Relaxed structures: SnGePb4

A uniaxial stress strained SnGePb4 along [010]. Positive strain is tensile. Indices refer to the conventional cell of the ordered crystal (Cm). The atoms and the rest of the lattice relaxed, so that the only stress is the imposed one.

SnGePb4 (Cm), -1% uniaxial strain along [010], relaxed in r2SCAN (VASP):
{"group": "Cm", "cell": {"a": 15.71, "b": 4.653, "c": 6.768, "beta": 115.5}, "sites": [["Ge", "2a", 0.3296, 0, 0.8261], ["Pb", "2a", 0.0021, 0, 0.4935], ["Pb", "2a", 0.1678, 0.5, 0.1738], ["Pb", "2a", 0.3327, 0.5, 0.0567], ["Pb", "2a", 0.4895, 0, 0.7564], ["Sn", "2a", 0.1782, 0, 0.4437]]}

SnGePb4 (Cm), -1% uniaxial strain along [010], relaxed in PBEsol (VASP):
{"group": "Cm", "cell": {"a": 15.638, "b": 4.62, "c": 6.739, "beta": 115.5}, "sites": [["Ge", "2a", 0.1703, 0.5, 0.1731], ["Pb", "2a", 0.0105, 0.5, 0.2434], ["Pb", "2a", 0.1673, 0, 0.9426], ["Pb", "2a", 0.3324, 0, 0.8274], ["Pb", "2a", 0.4977, 0.5, 0.5071], ["Sn", "2a", 0.3217, 0.5, 0.5564]]}

SnGePb4 (Cm), -2% uniaxial strain along [010], relaxed in r2SCAN (VASP):
{"group": "Cm", "cell": {"a": 15.734, "b": 4.606, "c": 6.812, "beta": 115.63}, "sites": [["Ge", "2a", 0.1704, 0.5, 0.175], ["Pb", "2a", 0.0103, 0.5, 0.242], ["Pb", "2a", 0.1674, 0, 0.943], ["Pb", "2a", 0.332, 0, 0.8268], ["Pb", "2a", 0.4981, 0.5, 0.5079], ["Sn", "2a", 0.3219, 0.5, 0.5554]]}

SnGePb4 (Cm), -2% uniaxial strain along [010], relaxed in PBEsol (VASP):
{"group": "Cm", "cell": {"a": 15.657, "b": 4.573, "c": 6.784, "beta": 115.64}, "sites": [["Ge", "2a", 0.1704, 0.5, 0.1741], ["Pb", "2a", 0.0104, 0.5, 0.2421], ["Pb", "2a", 0.1674, 0, 0.9421], ["Pb", "2a", 0.3322, 0, 0.8279], ["Pb", "2a", 0.4979, 0.5, 0.5083], ["Sn", "2a", 0.3218, 0.5, 0.5555]]}

SnGePb4 (Cm), -3% uniaxial strain along [010], relaxed in r2SCAN (VASP):
{"group": "Cm", "cell": {"a": 15.757, "b": 4.559, "c": 6.852, "beta": 115.76}, "sites": [["Ge", "2a", 0.3296, 0, 0.824], ["Pb", "2a", 0.0018, 0, 0.4909], ["Pb", "2a", 0.1683, 0.5, 0.1728], ["Pb", "2a", 0.3325, 0.5, 0.0574], ["Pb", "2a", 0.4899, 0, 0.7594], ["Sn", "2a", 0.178, 0, 0.4455]]}

SnGePb4 (Cm), -3% uniaxial strain along [010], relaxed in PBEsol (VASP):
{"group": "Cm", "cell": {"a": 15.676, "b": 4.527, "c": 6.829, "beta": 115.78}, "sites": [["Ge", "2a", 0.1704, 0.5, 0.1751], ["Pb", "2a", 0.0101, 0.5, 0.2406], ["Pb", "2a", 0.1675, 0, 0.9419], ["Pb", "2a", 0.3319, 0, 0.8282], ["Pb", "2a", 0.4982, 0.5, 0.5096], ["Sn", "2a", 0.3219, 0.5, 0.5546]]}

SnGePb4 (Cm), -3% uniaxial strain along [010], other dimensions held, relaxed in r2SCAN (VASP):
{"group": "Cm", "cell": {"a": 15.684, "b": 4.559, "c": 6.725, "beta": 115.38}, "sites": [["Ge", "2a", 0.3295, 0, 0.8253], ["Pb", "2a", 0.0026, 0, 0.4916], ["Pb", "2a", 0.1675, 0.5, 0.1708], ["Pb", "2a", 0.3328, 0.5, 0.0591], ["Pb", "2a", 0.4892, 0, 0.7581], ["Sn", "2a", 0.1784, 0, 0.4451]]}

SnGePb4 (Cm), -3% uniaxial strain along [010], other dimensions held, relaxed in PBEsol (VASP):
{"group": "Cm", "cell": {"a": 15.617, "b": 4.527, "c": 6.693, "beta": 115.37}, "sites": [["Ge", "2a", 0.1704, 0.5, 0.1736], ["Pb", "2a", 0.0112, 0.5, 0.2423], ["Pb", "2a", 0.1671, 0, 0.9395], ["Pb", "2a", 0.3329, 0, 0.8309], ["Pb", "2a", 0.497, 0.5, 0.5088], ["Sn", "2a", 0.3214, 0.5, 0.555]]}
